Relaxed structures: Si3N4

The amount of Nb in Si3N4 was varied, by putting it in place of one Si atom (6-fold site) in cells of 56 and 14 atoms. In each cell the atoms and the lattice relaxed.

Nb substituting for Si (6-fold site) in Si3N4 (Fd-3m), 4.17% Nb, spin-polarized, relaxed in r2SCAN (our DFT code):
{"group": "R-3m", "cell": {"a": 11.018, "c": 13.48}, "sites": [["N", "6c", 0, 0, 0.2576], ["N", "18h", 0.0006, 0.5003, 0.7425], ["N", "18h", 0.085, 0.1701, 0.4058], ["N", "18h", 0.088, 0.1761, 0.9193], ["N", "36i", 0.0123, 0.2563, 0.7488], ["Nb", "3b", 0, 0, 0.5], ["Si", "6c", 0, 0, 0.1241], ["Si", "9d", 0, 0.5, 0.5], ["Si", "18f", 0, 0.2492, 0], ["Si", "18h", 0.0049, 0.5025, 0.8759], ["Si", "18h", 0.0844, 0.1688, 0.6694]]}

Nb substituting for Si (6-fold site) in Si3N4 (Fd-3m), 4.17% Nb, spin-polarized, relaxed in PBEsol (our DFT code):
{"group": "R-3m", "cell": {"a": 11.034, "c": 13.492}, "sites": [["N", "6c", 0, 0, 0.2578], ["N", "18h", 0.0005, 0.5003, 0.7424], ["N", "18h", 0.0849, 0.1698, 0.4061], ["N", "18h", 0.088, 0.1761, 0.9193], ["N", "36i", 0.0123, 0.2563, 0.7487], ["Nb", "3b", 0, 0, 0.5], ["Si", "6c", 0, 0, 0.1242], ["Si", "9d", 0, 0.5, 0.5], ["Si", "18f", 0, 0.2493, 0], ["Si", "18h", 0.0051, 0.5026, 0.8758], ["Si", "18h", 0.0843, 0.1685, 0.669]]}

Nb substituting for Si (6-fold site) in Si3N4 (Fd-3m), 16.7% Nb, spin-polarized, relaxed in r2SCAN (our DFT code):
{"group": "R-3m", "cell": {"a": 5.641, "c": 13.795}, "sites": [["N", "6c", 0, 0, 0.2415], ["N", "18h", 0.0022, 0.5011, 0.7585], ["Nb", "3a", 0, 0, 0], ["Si", "6c", 0, 0, 0.3789], ["Si", "9d", 0, 0.5, 0.5]]}

Nb substituting for Si (6-fold site) in Si3N4 (Fd-3m), 16.7% Nb, spin-polarized, relaxed in PBEsol (our DFT code):
{"group": "R-3m", "cell": {"a": 5.64, "c": 13.767}, "sites": [["N", "6c", 0, 0, 0.2416], ["N", "18h", 0.0031, 0.5015, 0.7583], ["Nb", "3a", 0, 0, 0], ["Si", "6c", 0, 0, 0.3782], ["Si", "9d", 0, 0.5, 0.5]]}

Nb substituting for Si (6-fold site) in Si3N4 (Fd-3m), 16.7% Nb, spin-polarized, relaxed in LAK (VASP):
{"group": "R-3m", "cell": {"a": 5.664, "c": 13.894}, "sites": [["N", "6c", 0, 0, 0.2587], ["N", "18h", 0.0005, 0.5003, 0.2591], ["Nb", "3b", 0, 0, 0.5], ["Si", "6c", 0, 0, 0.1201], ["Si", "9e", 0, 0.5, 0]]}
